Tetragonal Ag2CuPbSe4 from first principles

This crystal was built from Ag2CuSnSe4 (I-4) by replacing Sn by Pb.

How was it computed?
r2SCAN: meta-GGA DFT (VASP), gave the structure
PBEsol: plane-wave DFT (GPAW), relaxed for itself
SevenNet-l3i5: machine-learned potential, relaxed for itself

Computing times, on virtual CPUs of a shared Intel Xeon server
Method | k-points | One run
r2SCAN (VASP) | 9×9×9 | not given
r2SCAN (GPAW) | 9×9×9 | 8.7 min on 8 CPUs
PBEsol (GPAW) | 9×9×9 | 3.5 min on 8 CPUs
SevenNet-l3i5 | n/a | under 1 s on 1 CPU
One run is the wall time to compute the 8-atom cell from scratch, at fixed geometry with those k-points, plus any analysis of its bands, orbitals and charges, which differs between methods.

The density of states is a broadened average over interpolated bands, and can be 20% or more from the value at the Fermi level itself.

Where are the atoms?
The crystal is tetragonal (I-4). Its primitive cell in JSON:
{"lattice_angstrom": [[-2.99, 2.99, 5.8571], [2.99, -2.99, 5.8571], [2.99, 2.99, -5.8571]], "species": ["Cu", "Se", "Se", "Se", "Se", "Ag", "Ag", "Pb"], "fractional": [[0.5, 0.5, 0.0], [0.3729, 0.8392, 0.9856], [0.1608, 0.1464, 0.5337], [0.8536, 0.3873, 0.0144], [0.6127, 0.6271, 0.4663], [0.0, 0.0, 0.0], [0.25, 0.75, 0.5], [0.75, 0.25, 0.5]]}

What is known of its stability?
At 0 K, SevenNet-l3i5 finds no imaginary vibration in a supercell of 64 atoms.

What does the calculation predict?
Property | r2SCAN | PBEsol | SevenNet-l3i5
Formation energy (eV/atom) | −0.201 | −0.106 | −0.120
Volume per atom (Å³) | 26.18 | 25.44 | 27.13
Bulk modulus (GPa) | n/a | n/a | 45
Density of states at E_F (states/eV per atom) | 0.55 | 0.52 | n/a

It has no band gap in r2SCAN, and the states at the Fermi level are mainly Se p, Cu d and Ag d.